Relaxed structures: BiO2

In BiO2, one Bi atom in 12 (6-fold site) was replaced by Sc, Ru or Re. All runs used one cell of 36 atoms, in which the atoms and the lattice relaxed.

BiO2 (P-1), relaxed in r2SCAN+D3(BJ):
{"group": "P-1", "cell": {"a": 5.149, "b": 5.564, "c": 6.699, "alpha": 106.66, "beta": 112.6, "gamma": 90.0}, "sites": [["Bi", "1b", 0, 0, 0.5], ["Bi", "1h", 0.5, 0.5, 0.5], ["Bi", "2i", 0.2329, 0.75, 0.9999], ["O", "2i", 0.0084, 0.9769, 0.187], ["O", "2i", 0.1787, 0.4768, 0.1869], ["O", "2i", 0.2586, 0.3502, 0.6438], ["O", "2i", 0.3851, 0.8502, 0.6437]]}

BiO2 (P-1), relaxed in HSE06:
{"group": "P-1", "cell": {"a": 5.056, "b": 5.81, "c": 6.714, "alpha": 79.1, "beta": 67.9, "gamma": 89.99}, "sites": [["Bi", "1f", 0.5, 0, 0.5], ["Bi", "1g", 0, 0.5, 0.5], ["Bi", "2i", 0.2176, 0.2498, 0.0004], ["O", "2i", 0.0144, 0.4644, 0.8112], ["O", "2i", 0.1748, 0.9641, 0.8114], ["O", "2i", 0.299, 0.267, 0.3673], ["O", "2i", 0.3333, 0.7671, 0.3674]]}

Sc substituting for Bi (6-fold site) in BiO2 (P-1), 1 in 12, relaxed in r2SCAN:
{"group": "P-1", "cell": {"a": 7.177, "b": 7.598, "c": 9.897, "alpha": 111.77, "beta": 90.23, "gamma": 95.15}, "sites": [["Bi", "1e", 0.5, 0.5, 0], ["Bi", "2i", 0.0018, 0.7418, 0.9892], ["Bi", "2i", 0.1617, 0.3298, 0.6645], ["Bi", "2i", 0.1637, 0.8359, 0.6719], ["Bi", "2i", 0.342, 0.398, 0.324], ["Bi", "2i", 0.3472, 0.9294, 0.3311], ["O", "2i", 0.0248, 0.0764, 0.6867], ["O", "2i", 0.0501, 0.4454, 0.8704], ["O", "2i", 0.0584, 0.2745, 0.2391], ["O", "2i", 0.0876, 0.6709, 0.4459], ["O", "2i", 0.2247, 0.9851, 0.9011], ["O", "2i", 0.2793, 0.2188, 0.4638], ["O", "2i", 0.2894, 0.3782, 0.0888], ["O", "2i", 0.2954, 0.5927, 0.658], ["O", "2i", 0.3578, 0.7413, 0.0255], ["O", "2i", 0.3769, 0.943, 0.5738], ["O", "2i", 0.4098, 0.1145, 0.2071], ["O", "2i", 0.4179, 0.3352, 0.7735], ["Sc", "1d", 0.5, 0, 0]]}

Sc substituting for Bi (6-fold site) in BiO2 (P-1), 1 in 12, relaxed in PBEsol:
{"group": "P-1", "cell": {"a": 7.089, "b": 7.616, "c": 9.88, "alpha": 68.35, "beta": 89.38, "gamma": 85.45}, "sites": [["Bi", "1g", 0, 0.5, 0.5], ["Bi", "2i", 0.1546, 0.9227, 0.1711], ["Bi", "2i", 0.1553, 0.3991, 0.1755], ["Bi", "2i", 0.3357, 0.8353, 0.8279], ["Bi", "2i", 0.3391, 0.3298, 0.8348], ["Bi", "2i", 0.4924, 0.7494, 0.5072], ["O", "2i", 0.0733, 0.3411, 0.7292], ["O", "2i", 0.0797, 0.1136, 0.2908], ["O", "2i", 0.1271, 0.954, 0.9234], ["O", "2i", 0.1516, 0.7448, 0.467], ["O", "2i", 0.1999, 0.5885, 0.8502], ["O", "2i", 0.2037, 0.3605, 0.4176], ["O", "2i", 0.2254, 0.2172, 0.0388], ["O", "2i", 0.2859, 0.9768, 0.5918], ["O", "2i", 0.4034, 0.677, 0.058], ["O", "2i", 0.4435, 0.2818, 0.2601], ["O", "2i", 0.4478, 0.4484, 0.6266], ["O", "2i", 0.4783, 0.0823, 0.7991], ["Sc", "1b", 0, 0, 0.5]]}

Sc substituting for Bi (6-fold site) in BiO2 (P-1), 1 in 12, relaxed in r2SCAN+D3(BJ):
{"group": "P-1", "cell": {"a": 7.123, "b": 7.562, "c": 9.87, "alpha": 111.8, "beta": 90.28, "gamma": 94.78}, "sites": [["Bi", "1e", 0.5, 0.5, 0], ["Bi", "2i", 0.0018, 0.7438, 0.9906], ["Bi", "2i", 0.161, 0.3294, 0.6644], ["Bi", "2i", 0.164, 0.8361, 0.6722], ["Bi", "2i", 0.3425, 0.3998, 0.3252], ["Bi", "2i", 0.347, 0.9271, 0.3301], ["O", "2i", 0.022, 0.0759, 0.6856], ["O", "2i", 0.0494, 0.4446, 0.8706], ["O", "2i", 0.0584, 0.2736, 0.2382], ["O", "2i", 0.0888, 0.6681, 0.4459], ["O", "2i", 0.2223, 0.9891, 0.9025], ["O", "2i", 0.2795, 0.2195, 0.4638], ["O", "2i", 0.2904, 0.3784, 0.0893], ["O", "2i", 0.2969, 0.5928, 0.6598], ["O", "2i", 0.3544, 0.7415, 0.0243], ["O", "2i", 0.3758, 0.9437, 0.5735], ["O", "2i", 0.4125, 0.1146, 0.2079], ["O", "2i", 0.4179, 0.3324, 0.7739], ["Sc", "1d", 0.5, 0, 0]]}

Sc substituting for Bi (6-fold site) in BiO2 (P-1), 1 in 12, relaxed in HSE06 (doubtful: this method may have relaxed the cell to another structure than the given one):
{"group": "P-1", "cell": {"a": 7.232, "b": 7.647, "c": 9.897, "alpha": 70.0, "beta": 89.98, "gamma": 80.8}, "sites": [["Bi", "1g", 0, 0.5, 0.5], ["Bi", "2i", 0.1403, 0.3846, 0.189], ["Bi", "2i", 0.1702, 0.935, 0.1581], ["Bi", "2i", 0.3332, 0.3194, 0.838], ["Bi", "2i", 0.337, 0.8295, 0.8329], ["Bi", "2i", 0.4629, 0.7187, 0.5357], ["O", "2i", 0.083, 0.3532, 0.7222], ["O", "2i", 0.1042, 0.1061, 0.3005], ["O", "2i", 0.1184, 0.9494, 0.9182], ["O", "2i", 0.1437, 0.7263, 0.4819], ["O", "2i", 0.211, 0.2185, 0.0327], ["O", "2i", 0.2144, 0.5917, 0.8427], ["O", "2i", 0.2185, 0.3613, 0.423], ["O", "2i", 0.2768, 0.9457, 0.6045], ["O", "2i", 0.4202, 0.6936, 0.0526], ["O", "2i", 0.4411, 0.2979, 0.2481], ["O", "2i", 0.4624, 0.066, 0.8127], ["O", "2i", 0.464, 0.4263, 0.6355], ["Sc", "1b", 0, 0, 0.5]]}

Ru substituting for Bi (6-fold site) in BiO2 (P-1), 1 in 12, spin-polarized, relaxed in r2SCAN:
{"group": "P-1", "cell": {"a": 7.469, "b": 7.577, "c": 9.757, "alpha": 112.73, "beta": 90.39, "gamma": 97.85}, "sites": [["Bi", "1e", 0.5, 0.5, 0], ["Bi", "2i", 0.0061, 0.261, 0.0026], ["Bi", "2i", 0.1674, 0.3303, 0.6629], ["Bi", "2i", 0.172, 0.8344, 0.671], ["Bi", "2i", 0.3279, 0.3997, 0.3232], ["Bi", "2i", 0.3476, 0.9255, 0.3311], ["O", "2i", 0.0503, 0.0784, 0.6927], ["O", "2i", 0.0526, 0.26, 0.2345], ["O", "2i", 0.0678, 0.4579, 0.872], ["O", "2i", 0.0825, 0.68, 0.4416], ["O", "2i", 0.2668, 0.9882, 0.8996], ["O", "2i", 0.2732, 0.4112, 0.0949], ["O", "2i", 0.2752, 0.2083, 0.4566], ["O", "2i", 0.2914, 0.5872, 0.6422], ["O", "2i", 0.3877, 0.9319, 0.5708], ["O", "2i", 0.3957, 0.7557, 0.0161], ["O", "2i", 0.4007, 0.1162, 0.1922], ["O", "2i", 0.4199, 0.3438, 0.7698], ["Ru", "1d", 0.5, 0, 0]]}

Ru substituting for Bi (6-fold site) in BiO2 (P-1), 1 in 12, spin-polarized, relaxed in PBEsol:
{"group": "P-1", "cell": {"a": 7.355, "b": 7.578, "c": 9.755, "alpha": 112.74, "beta": 90.15, "gamma": 96.92}, "sites": [["Bi", "1e", 0.5, 0.5, 0], ["Bi", "2i", 0.0061, 0.2564, 0.9998], ["Bi", "2i", 0.1671, 0.3302, 0.6627], ["Bi", "2i", 0.173, 0.8352, 0.6718], ["Bi", "2i", 0.3285, 0.4071, 0.3274], ["Bi", "2i", 0.3468, 0.9222, 0.3274], ["O", "2i", 0.0431, 0.0805, 0.695], ["O", "2i", 0.0522, 0.2597, 0.2326], ["O", "2i", 0.0753, 0.4598, 0.8755], ["O", "2i", 0.0891, 0.6752, 0.4387], ["O", "2i", 0.2626, 0.9939, 0.9046], ["O", "2i", 0.2719, 0.2092, 0.454], ["O", "2i", 0.272, 0.4144, 0.0982], ["O", "2i", 0.2987, 0.5855, 0.6402], ["O", "2i", 0.3867, 0.9344, 0.5692], ["O", "2i", 0.3922, 0.7609, 0.0197], ["O", "2i", 0.407, 0.1191, 0.1935], ["O", "2i", 0.4263, 0.3398, 0.7661], ["Ru", "1d", 0.5, 0, 0]]}

Ru substituting for Bi (6-fold site) in BiO2 (P-1), 1 in 12, spin-polarized, relaxed in r2SCAN+D3(BJ):
{"group": "P-1", "cell": {"a": 7.378, "b": 7.537, "c": 9.743, "alpha": 112.7, "beta": 90.55, "gamma": 97.38}, "sites": [["Bi", "1e", 0.5, 0.5, 0], ["Bi", "2i", 0.0044, 0.2588, 0.0019], ["Bi", "2i", 0.167, 0.3305, 0.6629], ["Bi", "2i", 0.1721, 0.8349, 0.6712], ["Bi", "2i", 0.3296, 0.403, 0.3245], ["Bi", "2i", 0.3453, 0.9242, 0.3303], ["O", "2i", 0.0447, 0.0765, 0.6885], ["O", "2i", 0.0524, 0.2595, 0.2337], ["O", "2i", 0.0681, 0.4569, 0.8722], ["O", "2i", 0.0839, 0.6741, 0.4416], ["O", "2i", 0.2653, 0.9944, 0.9001], ["O", "2i", 0.2732, 0.4122, 0.0959], ["O", "2i", 0.276, 0.2107, 0.457], ["O", "2i", 0.2959, 0.5891, 0.6461], ["O", "2i", 0.3872, 0.9325, 0.5703], ["O", "2i", 0.3911, 0.7545, 0.013], ["O", "2i", 0.4009, 0.1158, 0.1925], ["O", "2i", 0.4205, 0.3385, 0.7699], ["Ru", "1d", 0.5, 0, 0]]}

Ru substituting for Bi (6-fold site) in BiO2 (P-1), 1 in 12, spin-polarized, relaxed in HSE06:
{"group": "P-1", "cell": {"a": 7.649, "b": 7.877, "c": 9.582, "alpha": 89.14, "beta": 67.28, "gamma": 77.96}, "sites": [["Bi", "1c", 0, 0.5, 0], ["Bi", "2i", 0.11, 0.3254, 0.3185], ["Bi", "2i", 0.1716, 0.1674, 0.663], ["Bi", "2i", 0.2321, 0.0056, 0.0073], ["Bi", "2i", 0.3332, 0.8272, 0.3299], ["Bi", "2i", 0.4294, 0.6522, 0.6657], ["O", "2i", 0.0392, 0.0632, 0.8686], ["O", "2i", 0.0681, 0.7507, 0.3934], ["O", "2i", 0.0932, 0.2718, 0.0886], ["O", "2i", 0.1023, 0.4166, 0.7718], ["O", "2i", 0.2345, 0.0543, 0.2424], ["O", "2i", 0.2413, 0.92, 0.5564], ["O", "2i", 0.2717, 0.5644, 0.9516], ["O", "2i", 0.3022, 0.273, 0.4573], ["O", "2i", 0.3807, 0.3979, 0.1892], ["O", "2i", 0.4046, 0.0938, 0.7281], ["O", "2i", 0.4274, 0.7308, 0.1049], ["O", "2i", 0.4316, 0.6075, 0.4241], ["Ru", "1e", 0.5, 0.5, 0]]}

Re substituting for Bi (6-fold site) in BiO2 (P-1), 1 in 12, relaxed in r2SCAN:
{"group": "P-1", "cell": {"a": 7.376, "b": 7.696, "c": 9.853, "alpha": 67.24, "beta": 84.5, "gamma": 84.8}, "sites": [["Bi", "1f", 0.5, 0, 0.5], ["Bi", "2i", 0.0142, 0.2368, 0.4933], ["Bi", "2i", 0.1682, 0.3316, 0.8348], ["Bi", "2i", 0.1765, 0.8327, 0.8378], ["Bi", "2i", 0.3172, 0.4228, 0.1719], ["Bi", "2i", 0.3494, 0.9161, 0.1625], ["O", "2i", 0.0433, 0.4794, 0.267], ["O", "2i", 0.0528, 0.1051, 0.8147], ["O", "2i", 0.0855, 0.2624, 0.0665], ["O", "2i", 0.099, 0.9182, 0.6202], ["O", "2i", 0.2566, 0.747, 0.0512], ["O", "2i", 0.2594, 0.1923, 0.3847], ["O", "2i", 0.2813, 0.3833, 0.6077], ["O", "2i", 0.2927, 0.5565, 0.8536], ["O", "2i", 0.3911, 0.1473, 0.9376], ["O", "2i", 0.3971, 0.7277, 0.4961], ["O", "2i", 0.3986, 0.5604, 0.3186], ["O", "2i", 0.4354, 0.9237, 0.7559], ["Re", "1h", 0.5, 0.5, 0.5]]}

Re substituting for Bi (6-fold site) in BiO2 (P-1), 1 in 12, relaxed in PBEsol:
{"group": "P-1", "cell": {"a": 7.258, "b": 7.702, "c": 9.871, "alpha": 112.92, "beta": 91.17, "gamma": 94.69}, "sites": [["Bi", "1e", 0.5, 0.5, 0], ["Bi", "2i", 0.0148, 0.2659, 0.0041], ["Bi", "2i", 0.1672, 0.8353, 0.666], ["Bi", "2i", 0.1764, 0.332, 0.6634], ["Bi", "2i", 0.322, 0.4124, 0.3314], ["Bi", "2i", 0.3437, 0.9198, 0.3362], ["O", "2i", 0.0434, 0.2576, 0.2324], ["O", "2i", 0.0457, 0.0849, 0.6892], ["O", "2i", 0.0937, 0.6706, 0.4304], ["O", "2i", 0.1079, 0.4636, 0.8837], ["O", "2i", 0.2508, 0.204, 0.448], ["O", "2i", 0.2589, 0.4258, 0.1174], ["O", "2i", 0.2745, 0.0127, 0.8967], ["O", "2i", 0.2993, 0.5891, 0.6439], ["O", "2i", 0.391, 0.9184, 0.563], ["O", "2i", 0.3951, 0.7783, 0.0079], ["O", "2i", 0.4015, 0.1225, 0.1828], ["O", "2i", 0.4431, 0.3221, 0.7424], ["Re", "1d", 0.5, 0, 0]]}

Re substituting for Bi (6-fold site) in BiO2 (P-1), 1 in 12, relaxed in r2SCAN+D3(BJ):
{"group": "P-1", "cell": {"a": 7.298, "b": 7.66, "c": 9.826, "alpha": 67.32, "beta": 84.53, "gamma": 85.04}, "sites": [["Bi", "1f", 0.5, 0, 0.5], ["Bi", "2i", 0.0131, 0.2382, 0.4942], ["Bi", "2i", 0.1681, 0.331, 0.8345], ["Bi", "2i", 0.1764, 0.8319, 0.8373], ["Bi", "2i", 0.3197, 0.4207, 0.1705], ["Bi", "2i", 0.3459, 0.916, 0.1631], ["O", "2i", 0.0431, 0.4791, 0.2677], ["O", "2i", 0.0489, 0.1027, 0.8172], ["O", "2i", 0.0872, 0.2658, 0.0668], ["O", "2i", 0.101, 0.9192, 0.6195], ["O", "2i", 0.2558, 0.7452, 0.0507], ["O", "2i", 0.2589, 0.1922, 0.3836], ["O", "2i", 0.2798, 0.3786, 0.607], ["O", "2i", 0.2963, 0.5572, 0.8512], ["O", "2i", 0.391, 0.1469, 0.9376], ["O", "2i", 0.3933, 0.7263, 0.4984], ["O", "2i", 0.3988, 0.5614, 0.3181], ["O", "2i", 0.4376, 0.9248, 0.7563], ["Re", "1h", 0.5, 0.5, 0.5]]}

Re substituting for Bi (6-fold site) in BiO2 (P-1), 1 in 12, relaxed in HSE06:
{"group": "P-1", "cell": {"a": 7.494, "b": 7.699, "c": 9.8, "alpha": 67.02, "beta": 84.06, "gamma": 83.75}, "sites": [["Bi", "1f", 0.5, 0, 0.5], ["Bi", "2i", 0.0129, 0.2345, 0.4913], ["Bi", "2i", 0.1683, 0.3324, 0.8363], ["Bi", "2i", 0.1771, 0.8345, 0.8392], ["Bi", "2i", 0.3128, 0.4263, 0.1756], ["Bi", "2i", 0.3543, 0.9167, 0.1612], ["O", "2i", 0.0427, 0.4813, 0.2646], ["O", "2i", 0.065, 0.1117, 0.8081], ["O", "2i", 0.0805, 0.2504, 0.0657], ["O", "2i", 0.0929, 0.9157, 0.6236], ["O", "2i", 0.2579, 0.7525, 0.0523], ["O", "2i", 0.2588, 0.1931, 0.388], ["O", "2i", 0.2806, 0.5537, 0.8605], ["O", "2i", 0.2859, 0.3954, 0.611], ["O", "2i", 0.3909, 0.1485, 0.937], ["O", "2i", 0.3972, 0.5569, 0.3201], ["O", "2i", 0.4044, 0.7318, 0.4893], ["O", "2i", 0.4303, 0.9163, 0.7562], ["Re", "1h", 0.5, 0.5, 0.5]]}
